Relaxed structures: B2NP

In B2NP, every B atom was replaced by Al or Ga. Each began in the structure of B2NP, and the atoms and the lattice relaxed within its symmetry.

B2NP (P3m1), unstable to distortion according to a learned potential, relaxed in r2SCAN+D3(BJ) (VASP):
{"group": "P3m1", "cell": {"a": 2.815, "c": 19.263}, "sites": [["B", "1a", 0, 0, 0.3373], ["B", "1a", 0, 0, 0.6624], ["B", "1a", 0, 0, 0.9857], ["B", "1b", "1/3", "2/3", 0.1225], ["B", "1b", "1/3", "2/3", 0.5016], ["B", "1b", "1/3", "2/3", 0.8373], ["N", "1b", "1/3", "2/3", 0.3381], ["N", "1c", "2/3", "1/3", 0.5021], ["N", "1c", "2/3", "1/3", 0.8395], ["P", "1b", "1/3", "2/3", 0.0179], ["P", "1b", "1/3", "2/3", 0.6896], ["P", "1c", "2/3", "1/3", 0.1659]]}

B2NP (P3m1), unstable to distortion according to a learned potential, relaxed in rev-vdW-DF2 (VASP):
{"group": "P3m1", "cell": {"a": 2.754, "c": 19.939}, "sites": [["B", "1a", 0, 0, 0.3451], ["B", "1a", 0, 0, 0.6505], ["B", "1a", 0, 0, 0.9823], ["B", "1b", "1/3", "2/3", 0.1228], ["B", "1b", "1/3", "2/3", 0.5033], ["B", "1b", "1/3", "2/3", 0.8293], ["N", "1b", "1/3", "2/3", 0.3459], ["N", "1c", "2/3", "1/3", 0.5039], ["N", "1c", "2/3", "1/3", 0.83], ["P", "1b", "1/3", "2/3", 0.0257], ["P", "1b", "1/3", "2/3", 0.6851], ["P", "1c", "2/3", "1/3", 0.176]]}

B2NP (P3m1), unstable to distortion according to a learned potential, relaxed in LDA (SIESTA):
{"group": "P3m1", "cell": {"a": 2.754, "c": 18.101}, "sites": [["B", "1a", 0, 0, 0.3444], ["B", "1a", 0, 0, 0.6605], ["B", "1a", 0, 0, 0.9626], ["B", "1b", "1/3", "2/3", 0.1146], ["B", "1b", "1/3", "2/3", 0.5116], ["B", "1b", "1/3", "2/3", 0.8296], ["N", "1b", "1/3", "2/3", 0.3455], ["N", "1c", "2/3", "1/3", 0.5119], ["N", "1c", "2/3", "1/3", 0.8387], ["P", "1b", "1/3", "2/3", 0.0078], ["P", "1b", "1/3", "2/3", 0.7021], ["P", "1c", "2/3", "1/3", 0.1707]]}

Al2NP (P3m1), unstable to distortion according to a learned potential, relaxed in r2SCAN+D3(BJ) (VASP):
{"group": "P3m1", "cell": {"a": 3.326, "c": 17.148}, "sites": [["Al", "1a", 0, 0, 0.3318], ["Al", "1a", 0, 0, 0.6133], ["Al", "1a", 0, 0, 0.9514], ["Al", "1b", "1/3", "2/3", 0.1519], ["Al", "1b", "1/3", "2/3", 0.4778], ["Al", "1b", "1/3", "2/3", 0.8158], ["N", "1b", "1/3", "2/3", 0.3701], ["N", "1c", "2/3", "1/3", 0.5162], ["N", "1c", "2/3", "1/3", 0.8517], ["P", "1b", "1/3", "2/3", 0.0179], ["P", "1b", "1/3", "2/3", 0.6811], ["P", "1c", "2/3", "1/3", 0.2211]]}

Al2NP (P3m1), unstable to distortion according to a learned potential, relaxed in rev-vdW-DF2 (VASP):
{"group": "P3m1", "cell": {"a": 3.344, "c": 17.371}, "sites": [["Al", "1a", 0, 0, 0.3328], ["Al", "1a", 0, 0, 0.613], ["Al", "1a", 0, 0, 0.9502], ["Al", "1b", "1/3", "2/3", 0.1513], ["Al", "1b", "1/3", "2/3", 0.478], ["Al", "1b", "1/3", "2/3", 0.8154], ["N", "1b", "1/3", "2/3", 0.3706], ["N", "1c", "2/3", "1/3", 0.5163], ["N", "1c", "2/3", "1/3", 0.8515], ["P", "1b", "1/3", "2/3", 0.0177], ["P", "1b", "1/3", "2/3", 0.6812], ["P", "1c", "2/3", "1/3", 0.2219]]}

Al2NP (P3m1), unstable to distortion according to a learned potential, relaxed in LDA (SIESTA):
{"group": "P3m1", "cell": {"a": 3.283, "c": 17.332}, "sites": [["Al", "1a", 0, 0, 0.3323], ["Al", "1a", 0, 0, 0.6106], ["Al", "1a", 0, 0, 0.9474], ["Al", "1b", "1/3", "2/3", 0.1508], ["Al", "1b", "1/3", "2/3", 0.4774], ["Al", "1b", "1/3", "2/3", 0.8146], ["N", "1b", "1/3", "2/3", 0.3716], ["N", "1c", "2/3", "1/3", 0.5187], ["N", "1c", "2/3", "1/3", 0.8526], ["P", "1b", "1/3", "2/3", 0.018], ["P", "1b", "1/3", "2/3", 0.6816], ["P", "1c", "2/3", "1/3", 0.2245]]}

Ga2NP (P3m1), unstable to distortion according to a learned potential, relaxed in r2SCAN+D3(BJ) (VASP):
{"group": "P3m1", "cell": {"a": 3.424, "c": 17.488}, "sites": [["Ga", "1a", 0, 0, 0.3344], ["Ga", "1a", 0, 0, 0.621], ["Ga", "1a", 0, 0, 0.9581], ["Ga", "1b", "1/3", "2/3", 0.1495], ["Ga", "1b", "1/3", "2/3", 0.4799], ["Ga", "1b", "1/3", "2/3", 0.8164], ["N", "1b", "1/3", "2/3", 0.3673], ["N", "1c", "2/3", "1/3", 0.5129], ["N", "1c", "2/3", "1/3", 0.8493], ["P", "1b", "1/3", "2/3", 0.017], ["P", "1b", "1/3", "2/3", 0.6809], ["P", "1c", "2/3", "1/3", 0.2133]]}

Ga2NP (P3m1), unstable to distortion according to a learned potential, relaxed in rev-vdW-DF2 (VASP):
{"group": "P3m1", "cell": {"a": 3.435, "c": 17.804}, "sites": [["Ga", "1a", 0, 0, 0.3352], ["Ga", "1a", 0, 0, 0.6198], ["Ga", "1a", 0, 0, 0.9554], ["Ga", "1b", "1/3", "2/3", 0.1486], ["Ga", "1b", "1/3", "2/3", 0.4799], ["Ga", "1b", "1/3", "2/3", 0.8161], ["N", "1b", "1/3", "2/3", 0.3683], ["N", "1c", "2/3", "1/3", 0.5131], ["N", "1c", "2/3", "1/3", 0.8495], ["P", "1b", "1/3", "2/3", 0.0177], ["P", "1b", "1/3", "2/3", 0.6816], ["P", "1c", "2/3", "1/3", 0.2149]]}

Ga2NP (P3m1), unstable to distortion according to a learned potential, relaxed in LDA (SIESTA):
{"group": "P3m1", "cell": {"a": 3.358, "c": 17.672}, "sites": [["Ga", "1a", 0, 0, 0.3333], ["Ga", "1a", 0, 0, 0.6147], ["Ga", "1a", 0, 0, 0.9523], ["Ga", "1b", "1/3", "2/3", 0.1483], ["Ga", "1b", "1/3", "2/3", 0.4789], ["Ga", "1b", "1/3", "2/3", 0.8159], ["N", "1b", "1/3", "2/3", 0.3693], ["N", "1c", "2/3", "1/3", 0.5166], ["N", "1c", "2/3", "1/3", 0.8513], ["P", "1b", "1/3", "2/3", 0.0186], ["P", "1b", "1/3", "2/3", 0.6823], ["P", "1c", "2/3", "1/3", 0.2185]]}
